Relaxed structures: Ca2In

Biaxial strain was applied to Ca2In in the (001) plane. Positive strain is tensile. The atoms and the rest of the lattice relaxed, so that the only stress is the imposed one.

Ca2In (Pnma), relaxed in r2SCAN (VASP):
{"group": "Pnma", "cell": {"a": 7.253, "b": 5.37, "c": 9.937}, "sites": [["Ca", "4c", 0.0335, 0.25, 0.2997], ["Ca", "4c", 0.1731, 0.25, 0.9337], ["In", "4c", 0.2258, 0.25, 0.6117]]}

Ca2In (Pnma), relaxed in optB88-vdW (CP2K):
{"group": "Pnma", "cell": {"a": 7.162, "b": 5.333, "c": 9.885}, "sites": [["Ca", "4c", 0.0337, 0.25, 0.2958], ["Ca", "4c", 0.1757, 0.25, 0.933], ["In", "4c", 0.2221, 0.25, 0.6094]]}

Ca2In (Pnma), -1% biaxial strain in the (001) plane, relaxed in r2SCAN (VASP):
{"group": "Pnma", "cell": {"a": 7.179, "b": 5.316, "c": 9.992}, "sites": [["Ca", "4c", 0.0356, 0.25, 0.2989], ["Ca", "4c", 0.1739, 0.25, 0.9342], ["In", "4c", 0.2235, 0.25, 0.6129]]}

Ca2In (Pnma), -1% biaxial strain in the (001) plane, relaxed in optB88-vdW (CP2K):
{"group": "Pnma", "cell": {"a": 7.088, "b": 5.281, "c": 9.943}, "sites": [["Ca", "4c", 0.0359, 0.25, 0.2951], ["Ca", "4c", 0.1764, 0.25, 0.9335], ["In", "4c", 0.2197, 0.25, 0.6105]]}

Ca2In (Pnma), +1% biaxial strain in the (001) plane, relaxed in r2SCAN (VASP):
{"group": "Pnma", "cell": {"a": 7.324, "b": 5.423, "c": 9.882}, "sites": [["Ca", "4c", 0.0311, 0.25, 0.3002], ["Ca", "4c", 0.1725, 0.25, 0.9328], ["In", "4c", 0.228, 0.25, 0.61]]}

Ca2In (Pnma), +1% biaxial strain in the (001) plane, relaxed in optB88-vdW (CP2K):
{"group": "Pnma", "cell": {"a": 7.232, "b": 5.388, "c": 9.824}, "sites": [["Ca", "4c", 0.0306, 0.25, 0.2964], ["Ca", "4c", 0.1752, 0.25, 0.9321], ["In", "4c", 0.2247, 0.25, 0.6077]]}

Ca2In (Pnma), +2% biaxial strain in the (001) plane, relaxed in r2SCAN (VASP):
{"group": "Pnma", "cell": {"a": 7.397, "b": 5.477, "c": 9.827}, "sites": [["Ca", "4c", 0.0286, 0.25, 0.3005], ["Ca", "4c", 0.1722, 0.25, 0.9318], ["In", "4c", 0.2304, 0.25, 0.608]]}

Ca2In (Pnma), +2% biaxial strain in the (001) plane, relaxed in optB88-vdW (CP2K):
{"group": "Pnma", "cell": {"a": 7.303, "b": 5.441, "c": 9.767}, "sites": [["Ca", "4c", 0.0281, 0.25, 0.2967], ["Ca", "4c", 0.175, 0.25, 0.9314], ["In", "4c", 0.2276, 0.25, 0.6062]]}

Ca2In (Pnma), +2% biaxial strain in the (001) plane, other dimensions held, relaxed in r2SCAN (VASP):
{"group": "Pnma", "cell": {"a": 7.397, "b": 5.477, "c": 9.937}, "sites": [["Ca", "4c", 0.0304, 0.25, 0.3014], ["Ca", "4c", 0.1713, 0.25, 0.9327], ["In", "4c", 0.2288, 0.25, 0.6101]]}

Ca2In (Pnma), +2% biaxial strain in the (001) plane, other dimensions held, relaxed in optB88-vdW (CP2K):
{"group": "Pnma", "cell": {"a": 7.303, "b": 5.441, "c": 9.883}, "sites": [["Ca", "4c", 0.0299, 0.25, 0.2979], ["Ca", "4c", 0.1739, 0.25, 0.9323], ["In", "4c", 0.2258, 0.25, 0.608]]}
